Relaxed structures: Cd4SSe2Te

In Cd4SSe2Te, every Cd atom was replaced by Zn, Hg or Pb. Each began in the structure of Cd4SSe2Te, and the atoms and the lattice relaxed within its symmetry.

Cd4SSe2Te (P-4m2), relaxed in PBEsol+U+SOC (our DFT code):
{"group": "P-4m2", "cell": {"a": 4.34, "c": 12.146}, "sites": [["Cd", "2g", 0, 0.5, 0.3896], ["Cd", "2g", 0, 0.5, 0.8575], ["S", "1d", 0, 0, 0.5], ["Se", "2f", 0.5, 0.5, 0.2663], ["Te", "1a", 0, 0, 0]]}

Cd4SSe2Te (P-4m2), relaxed in GAM (VASP):
{"group": "P-4m2", "cell": {"a": 4.498, "c": 12.624}, "sites": [["Cd", "2g", 0, 0.5, 0.3899], ["Cd", "2g", 0, 0.5, 0.8581], ["S", "1d", 0, 0, 0.5], ["Se", "2f", 0.5, 0.5, 0.2665], ["Te", "1a", 0, 0, 0]]}

Cd4SSe2Te (P-4m2), relaxed in HISS+SOC (our DFT code):
{"group": "P-4m2", "cell": {"a": 4.356, "c": 12.229}, "sites": [["Cd", "2g", 0, 0.5, 0.3893], ["Cd", "2g", 0, 0.5, 0.8576], ["S", "1d", 0, 0, 0.5], ["Se", "2f", 0.5, 0.5, 0.2661], ["Te", "1a", 0, 0, 0]]}

Cd4SSe2Te (P-4m2), relaxed in PBEsol+D3 (SIESTA):
{"group": "P-4m2", "cell": {"a": 4.321, "c": 11.999}, "sites": [["Cd", "2g", 0, 0.5, 0.3903], ["Cd", "2g", 0, 0.5, 0.857], ["S", "1d", 0, 0, 0.5], ["Se", "2f", 0.5, 0.5, 0.267], ["Te", "1a", 0, 0, 0]]}

Cd4SSe2Te (P-4m2), relaxed in LDA (CP2K):
{"group": "P-4m2", "cell": {"a": 4.316, "c": 12.072}, "sites": [["Cd", "2g", 0, 0.5, 0.3888], ["Cd", "2g", 0, 0.5, 0.8576], ["S", "1d", 0, 0, 0.5], ["Se", "2f", 0.5, 0.5, 0.2659], ["Te", "1a", 0, 0, 0]]}

Zn4SSe2Te (P-4m2), relaxed in PBEsol+U+SOC (our DFT code):
{"group": "P-4m2", "cell": {"a": 4.037, "c": 11.323}, "sites": [["S", "1d", 0, 0, 0.5], ["Se", "2f", 0.5, 0.5, 0.2666], ["Te", "1a", 0, 0, 0], ["Zn", "2g", 0, 0.5, 0.3898], ["Zn", "2g", 0, 0.5, 0.8569]]}

Zn4SSe2Te (P-4m2), relaxed in GAM (VASP):
{"group": "P-4m2", "cell": {"a": 4.158, "c": 11.691}, "sites": [["S", "1d", 0, 0, 0.5], ["Se", "2f", 0.5, 0.5, 0.2669], ["Te", "1a", 0, 0, 0], ["Zn", "2g", 0, 0.5, 0.3902], ["Zn", "2g", 0, 0.5, 0.8578]]}

Zn4SSe2Te (P-4m2), relaxed in HSE06 (our DFT code):
{"group": "P-4m2", "cell": {"a": 4.069, "c": 11.445}, "sites": [["S", "1d", 0, 0, 0.5], ["Se", "2f", 0.5, 0.5, 0.2664], ["Te", "1a", 0, 0, 0], ["Zn", "2g", 0, 0.5, 0.3896], ["Zn", "2g", 0, 0.5, 0.857]]}

Zn4SSe2Te (P-4m2), relaxed in HISS+SOC (our DFT code):
{"group": "P-4m2", "cell": {"a": 4.043, "c": 11.376}, "sites": [["S", "1d", 0, 0, 0.5], ["Se", "2f", 0.5, 0.5, 0.2665], ["Te", "1a", 0, 0, 0], ["Zn", "2g", 0, 0.5, 0.3897], ["Zn", "2g", 0, 0.5, 0.8568]]}

Hg4SSe2Te (P-4m2), relaxed in PBEsol+U+SOC (our DFT code):
{"group": "P-4m2", "cell": {"a": 4.355, "c": 12.212}, "sites": [["Hg", "2g", 0, 0.5, 0.3894], ["Hg", "2g", 0, 0.5, 0.8586], ["S", "1d", 0, 0, 0.5], ["Se", "2f", 0.5, 0.5, 0.2654], ["Te", "1a", 0, 0, 0]]}

Hg4SSe2Te (P-4m2), relaxed in GAM (VASP):
{"group": "P-4m2", "cell": {"a": 4.554, "c": 12.796}, "sites": [["Hg", "2g", 0, 0.5, 0.3892], ["Hg", "2g", 0, 0.5, 0.8594], ["S", "1d", 0, 0, 0.5], ["Se", "2f", 0.5, 0.5, 0.2656], ["Te", "1a", 0, 0, 0]]}

Hg4SSe2Te (P-4m2), relaxed in HSE06 (our DFT code):
{"group": "P-4m2", "cell": {"a": 4.399, "c": 12.385}, "sites": [["Hg", "2g", 0, 0.5, 0.3886], ["Hg", "2g", 0, 0.5, 0.8592], ["S", "1d", 0, 0, 0.5], ["Se", "2f", 0.5, 0.5, 0.265], ["Te", "1a", 0, 0, 0]]}

Hg4SSe2Te (P-4m2), relaxed in HISS+SOC (our DFT code):
{"group": "P-4m2", "cell": {"a": 4.352, "c": 12.252}, "sites": [["Hg", "2g", 0, 0.5, 0.3887], ["Hg", "2g", 0, 0.5, 0.8591], ["S", "1d", 0, 0, 0.5], ["Se", "2f", 0.5, 0.5, 0.265], ["Te", "1a", 0, 0, 0]]}

Pb4SSe2Te (P-4m2), unstable to distortion according to a learned potential, relaxed in PBEsol+U+SOC (our DFT code):
{"group": "P-4m2", "cell": {"a": 4.881, "c": 13.27}, "sites": [["Pb", "2g", 0, 0.5, 0.3922], ["Pb", "2g", 0, 0.5, 0.8538], ["S", "1d", 0, 0, 0.5], ["Se", "2f", 0.5, 0.5, 0.2686], ["Te", "1a", 0, 0, 0]]}

Pb4SSe2Te (P-4m2), unstable to distortion according to a learned potential, relaxed in GAM (VASP):
{"group": "P-4m2", "cell": {"a": 4.999, "c": 13.968}, "sites": [["Pb", "2g", 0, 0.5, 0.3919], ["Pb", "2g", 0, 0.5, 0.8552], ["S", "1d", 0, 0, 0.5], ["Se", "2f", 0.5, 0.5, 0.2677], ["Te", "1a", 0, 0, 0]]}

Pb4SSe2Te (P-4m2), unstable to distortion according to a learned potential, relaxed in HSE06 (our DFT code):
{"group": "P-4m2", "cell": {"a": 4.918, "c": 13.533}, "sites": [["Pb", "2g", 0, 0.5, 0.3912], ["Pb", "2g", 0, 0.5, 0.8549], ["S", "1d", 0, 0, 0.5], ["Se", "2f", 0.5, 0.5, 0.2677], ["Te", "1a", 0, 0, 0]]}

Pb4SSe2Te (P-4m2), unstable to distortion according to a learned potential, relaxed in HISS+SOC (our DFT code):
{"group": "P-4m2", "cell": {"a": 4.9, "c": 13.399}, "sites": [["Pb", "2g", 0, 0.5, 0.3922], ["Pb", "2g", 0, 0.5, 0.8542], ["S", "1d", 0, 0, 0.5], ["Se", "2f", 0.5, 0.5, 0.2679], ["Te", "1a", 0, 0, 0]]}

Hg4SSe2Te (P-4m2), held on the lattice of Cd4SSe2Te, relaxed in PBEsol+U+SOC (our DFT code):
{"group": "P-4m2", "cell": {"a": 4.34, "c": 12.146}, "sites": [["Hg", "2g", 0, 0.5, 0.3895], ["Hg", "2g", 0, 0.5, 0.8585], ["S", "1d", 0, 0, 0.5], ["Se", "2f", 0.5, 0.5, 0.2655], ["Te", "1a", 0, 0, 0]]}

Hg4SSe2Te (P-4m2), held on the lattice of Cd4SSe2Te, relaxed in GAM (VASP):
{"group": "P-4m2", "cell": {"a": 4.498, "c": 12.624}, "sites": [["Hg", "2g", 0, 0.5, 0.3894], ["Hg", "2g", 0, 0.5, 0.8593], ["S", "1d", 0, 0, 0.5], ["Se", "2f", 0.5, 0.5, 0.2657], ["Te", "1a", 0, 0, 0]]}

Hg4SSe2Te (P-4m2), held on the lattice of Cd4SSe2Te, relaxed in HSE06 (our DFT code):
{"group": "P-4m2", "cell": {"a": 4.382, "c": 12.309}, "sites": [["Hg", "2g", 0, 0.5, 0.3887], ["Hg", "2g", 0, 0.5, 0.8591], ["S", "1d", 0, 0, 0.5], ["Se", "2f", 0.5, 0.5, 0.265], ["Te", "1a", 0, 0, 0]]}

Hg4SSe2Te (P-4m2), held on the lattice of Cd4SSe2Te, relaxed in HISS+SOC (our DFT code):
{"group": "P-4m2", "cell": {"a": 4.356, "c": 12.23}, "sites": [["Hg", "2g", 0, 0.5, 0.3887], ["Hg", "2g", 0, 0.5, 0.8591], ["S", "1d", 0, 0, 0.5], ["Se", "2f", 0.5, 0.5, 0.265], ["Te", "1a", 0, 0, 0]]}
